Relaxed structures: NaVO3

In NaVO3, a fraction x of the Na atoms was replaced by Li. Every composition used one cell of 20 atoms with 4 of these sites, and the atoms and the lattice relaxed.

Na3LiV4O12 (C2), relaxed in PBEsol (VASP):
{"group": "C2", "cell": {"a": 10.471, "b": 9.283, "c": 5.85, "beta": 110.3}, "sites": [["Li", "2a", 0, 0.6111, 0], ["Na", "2a", 0, 0.223, 0], ["Na", "2b", 0, 0.4247, 0.5], ["Na", "2b", 0, 0.7912, 0.5], ["O", "4c", 0.1192, 0.6072, 0.3817], ["O", "4c", 0.1251, 0.4097, 0.9197], ["O", "4c", 0.1396, 0.7545, 0.9376], ["O", "4c", 0.142, 0.0104, 0.7042], ["O", "4c", 0.1502, 0.262, 0.4398], ["O", "4c", 0.1524, 0.0084, 0.211], ["V", "4c", 0.207, 0.9173, 0.9902], ["V", "4c", 0.2122, 0.0986, 0.5004]]}

NaLi3V4O12 (C2), relaxed in PBEsol (VASP):
{"group": "C2", "cell": {"a": 10.093, "b": 9.811, "c": 5.682, "beta": 112.52}, "sites": [["Li", "2a", 0, 0.2981, 0], ["Li", "2b", 0, 0.3774, 0.5], ["Li", "2b", 0, 0.724, 0.5], ["Na", "2a", 0, 0.6073, 0], ["O", "4c", 0.1147, 0.2497, 0.3626], ["O", "4c", 0.124, 0.7747, 0.8605], ["O", "4c", 0.1271, 0.4137, 0.8927], ["O", "4c", 0.1327, 0.9754, 0.2194], ["O", "4c", 0.1351, 0.6079, 0.4298], ["O", "4c", 0.1434, 0.0459, 0.7279], ["V", "4c", 0.1881, 0.0988, 0.4679], ["V", "4c", 0.1939, 0.9235, 0.978]]}

LiVO3 (C2/c), relaxed in PBEsol (VASP):
{"group": "C2/c", "cell": {"a": 11.048, "b": 11.546, "c": 5.568, "beta": 120.23}, "sites": [["Li", "4e", 0, 0.2494, 0.75], ["Li", "4e", 0, 0.2495, 0.25], ["O", "8f", 0.1083, 0.3304, 0.6078], ["O", "8f", 0.1083, 0.1685, 0.1087], ["O", "8f", 0.2489, 0.4718, 0.0769], ["V", "8f", 0.2495, 0.4124, 0.7846]]}
